Relaxed structures: Gd3AlC

In Gd3AlC, a fraction x of the Gd atoms was replaced by La. Every composition used one cell of 5 atoms with 3 of these sites, and the atoms and the lattice relaxed.

La3AlC (Pm-3m), relaxed in PBE (VASP):
{"group": "Pm-3m", "cell": {"a": 5.202}, "sites": [["Al", "1a", 0, 0, 0], ["C", "1b", 0.5, 0.5, 0.5], ["La", "3c", 0, 0.5, 0.5]]}
